Relaxed structures: ZrWS3Se

In ZrWS3Se, one W atom in 4 was replaced by Fe or Re. All runs used one cell of 24 atoms, in which the atoms and the lattice relaxed.

ZrWS3Se (P3m1), relaxed in rev-vdW-DF2 (VASP):
{"group": "P3m1", "cell": {"a": 3.375, "c": 12.517}, "sites": [["S", "1a", 0, 0, 0.1261], ["S", "1a", 0, 0, 0.3674], ["S", "1c", "2/3", "1/3", 0.8865], ["Se", "1c", "2/3", "1/3", 0.6139], ["W", "1c", "2/3", "1/3", 0.2467], ["Zr", "1a", 0, 0, 0.7595]]}

Fe substituting for W in ZrWS3Se (P3m1), 1 in 4, spin-polarized, relaxed in rev-vdW-DF2 (VASP):
{"group": "P3m1", "cell": {"a": 6.781, "c": 12.337}, "sites": [["Fe", "1a", 0, 0, 0.7532], ["S", "1a", 0, 0, 0.1116], ["S", "1c", "2/3", "1/3", 0.6312], ["S", "1c", "2/3", "1/3", 0.8752], ["S", "3d", 0.1629, 0.3259, 0.8703], ["S", "3d", 0.1631, 0.3263, 0.6359], ["S", "3d", 0.5005, 0.0009, 0.1122], ["Se", "1a", 0, 0, 0.387], ["Se", "3d", 0.0014, 0.5007, 0.3881], ["W", "3d", 0.5003, 0.0006, 0.7533], ["Zr", "1c", "2/3", "1/3", 0.2428], ["Zr", "3d", 0.1666, 0.3333, 0.2399]]}

Re substituting for W in ZrWS3Se (P3m1), 1 in 4, relaxed in rev-vdW-DF2 (VASP):
{"group": "P3m1", "cell": {"a": 6.759, "c": 12.428}, "sites": [["Re", "1a", 0, 0, 0.753], ["S", "1a", 0, 0, 0.1128], ["S", "1c", "2/3", "1/3", 0.6313], ["S", "1c", "2/3", "1/3", 0.8746], ["S", "3d", 0, 0.5, 0.1128], ["S", "3d", 0.1655, 0.3311, 0.8729], ["S", "3d", 0.1656, 0.3312, 0.633], ["Se", "1a", 0, 0, 0.3872], ["Se", "3d", 0.0002, 0.5001, 0.3873], ["W", "3d", 0.5003, 0.0007, 0.7531], ["Zr", "1c", "2/3", "1/3", 0.241], ["Zr", "3d", 0.1666, 0.3333, 0.2409]]}
